PtHfMoSe6 (R3)

This crystal was built from PtSnMoSe6 (R3; itself made from SnSe2 by substitution) by replacing Sn by Hf.

Method
VASP relaxed the cell in rev-vdW-DF2, with PBE PAW potentials (Se, Mo_sv, Hf_pv, Pt), a 450 eV cutoff, Gaussian smearing of 0.1 eV.

Computing times, on virtual CPUs of a shared server
Method | k-points | One run
rev-vdW-DF2 (VASP) | 6×6×6 | not given
MS2 (GPAW) | 6×6×6 | 6.2 min on 8 CPUs
HSE06 (VASP) | 4×4×4 | not given
One run is the wall time to compute the 9-atom cell from scratch, at fixed geometry with those k-points, plus any analysis of its bands, orbitals and charges, which differs between methods.

A machine-learned potential finds that this structure, once disturbed, distorts and gains at least 29 meV per atom. The density of states is a broadened average over interpolated bands, and can be 20% or more from the value at the Fermi level itself.

Structure
Trigonal, R3 (No. 146, hexagonal axes), with a = 6.210 Å, c = 18.079 Å
Se 9b (0.3337, 0.3201, 0.0868), 9b (0.0008, 0.3481, 0.2467)
Mo 3a (0, 0, 0.6659)
Hf 3a (0, 0, 0.3337)
Pt 3a (0, 0, 0)

Properties
Method | Formation energy (eV/atom) | Volume per atom (Å³) | Density of states at E_F (states/eV per atom)
rev-vdW-DF2 | −0.583 | 22.36 | 0.79

It has no band gap in rev-vdW-DF2, and the states at the Fermi level are mainly Mo d and Se p.